Relaxed structures: ScNi2Zn10

One point defect at a time was put into ScNi2Zn10: Sc-on-Ni antisite (site 2 of 2); Zn vacancy (site 5 of 6). The perfect cell has 26 atoms. Its lattice was held, and the atoms relaxed.

A neutral Sc-on-Ni antisite (site 2 of 2) in ScNi2Zn10 (P-1), 26-atom cell, relaxed in r2SCAN:
26
Lattice="2.4771 6.0434 0.0002 2.4765 0 -6.0872 -7.438 6.0462 -0.0035" pbc="T T T"
Ni 3.713 3.042 -6.086
Sc -0.038 6.074 -6.063
Zn -2.512 4.725 -4.849
Zn 2.386 7.291 -4.78
Zn -2.48 7.384 -4.828
Zn 2.594 4.771 -4.749
Zn -0.033 8.19 -4.088
Zn -2.445 9.93 -4.064
Zn -0.217 3.897 -3.938
Zn -4.797 8.189 -3.941
Zn -1.286 6.032 -3.052
Zn -3.721 6.046 -3.046
Zn 1.237 6.044 -3.044
Zn -6.156 6.059 -3.04
Zn 0.213 2.148 -2.151
Zn -2.645 3.903 -2.151
Zn -2.52 8.205 -2.028
Zn -4.932 9.944 -2.004
Zn -4.962 4.707 -1.264
Zn 0.087 4.797 -1.309
Zn -0.121 7.318 -1.339
Zn -4.93 7.366 -1.244
Sc -1.24 3.022 -0.001
Ni -1.24 9.046 -0.002
Ni -3.721 9.067 -0.002
Sc -4.927 12.061 -0.029

A neutral Sc-on-Ni antisite (site 2 of 2) in ScNi2Zn10 (P-1), 26-atom cell, relaxed in PBEsol:
26
Lattice="2.4662 6.0092 -0.0001 2.4674 -0.0004 -6.0656 -7.4101 6.0138 -0.0027" pbc="T T T"
Sc -0.036 6.041 -6.041
Zn -2.5 4.704 -4.833
Zn 2.378 7.247 -4.769
Zn -2.473 7.34 -4.81
Zn 2.581 4.74 -4.732
Zn -0.03 8.143 -4.072
Zn -2.436 9.876 -4.05
Zn -0.199 3.88 -3.93
Zn -4.792 8.141 -3.932
Zn -6.135 6.025 -3.026
Zn -3.707 6.012 -3.035
Zn -1.28 6 -3.044
Zn 1.231 6.01 -3.034
Zn 0.195 2.131 -2.137
Zn -2.623 3.884 -2.138
Zn -2.513 8.158 -2.02
Zn -4.918 9.891 -1.998
Zn -4.941 4.685 -1.259
Zn 0.084 4.773 -1.298
Zn -0.12 7.28 -1.335
Zn -4.914 7.321 -1.237
Sc -1.236 3.006 -0.001
Ni 1.229 3.023 0
Ni -3.708 9.017 -0.002
Ni -1.235 8.998 -0.001
Sc -4.912 11.993 -0.029

A neutral Zn vacancy (site 5 of 6) in ScNi2Zn10 (P-1), 26-atom cell, relaxed in r2SCAN:
25
Lattice="2.4771 6.0434 0.0002 2.4765 0 -6.0872 -7.438 6.0462 -0.0035" pbc="T T T"
Sc 2.476 0.247 -5.99
Zn -2.499 4.726 -4.854
Zn 2.491 4.596 -4.795
Zn -2.496 7.421 -4.756
Zn 2.487 7.415 -4.769
Zn -2.483 9.953 -4.162
Zn -0.006 3.886 -4.12
Zn -0.001 8.206 -4.06
Zn 1.25 0.002 -3.081
Zn 1.236 5.99 -3.068
Zn -3.729 6.062 -3.051
Zn -1.247 6.009 -3.033
Zn -0.025 2.18 -2.076
Zn -2.453 8.21 -2.066
Zn -2.493 3.881 -2.001
Zn -4.954 9.998 -1.91
Zn -4.962 4.693 -1.279
Zn -4.966 7.328 -1.25
Zn 0.001 7.351 -1.258
Zn 0.003 4.712 -1.234
Ni 1.22 2.948 -0.04
Ni -1.233 2.984 -0.016
Sc -2.479 6.077 -0.011
Ni -3.705 9.001 -0.036
Ni -1.247 9.04 -0.004

A neutral Zn vacancy (site 5 of 6) in ScNi2Zn10 (P-1), 26-atom cell, relaxed in PBEsol:
25
Lattice="2.4662 6.0092 -0.0001 2.4674 -0.0004 -6.0656 -7.4101 6.0138 -0.0027" pbc="T T T"
Sc 2.468 0.245 -5.971
Zn 2.479 4.562 -4.763
Zn -2.488 4.705 -4.837
Zn 2.475 7.362 -4.76
Zn -2.486 7.376 -4.739
Zn -0.004 3.866 -4.106
Zn -2.476 9.902 -4.141
Zn -0.001 8.156 -4.046
Zn 1.247 0.009 -3.072
Zn 1.23 5.96 -3.054
Zn -3.716 6.029 -3.043
Zn -1.243 5.974 -3.022
Zn -0.019 2.168 -2.07
Zn -2.453 8.162 -2.057
Zn -2.481 3.865 -1.995
Zn -4.939 9.937 -1.918
Zn -4.944 4.673 -1.274
Zn -0.003 7.308 -1.259
Zn 0.003 4.697 -1.215
Zn -4.945 7.283 -1.245
Ni 1.214 2.93 -0.038
Ni -1.227 2.964 -0.018
Sc -2.471 6.044 -0.011
Ni -3.695 8.957 -0.032
Ni -1.244 8.99 -0.006
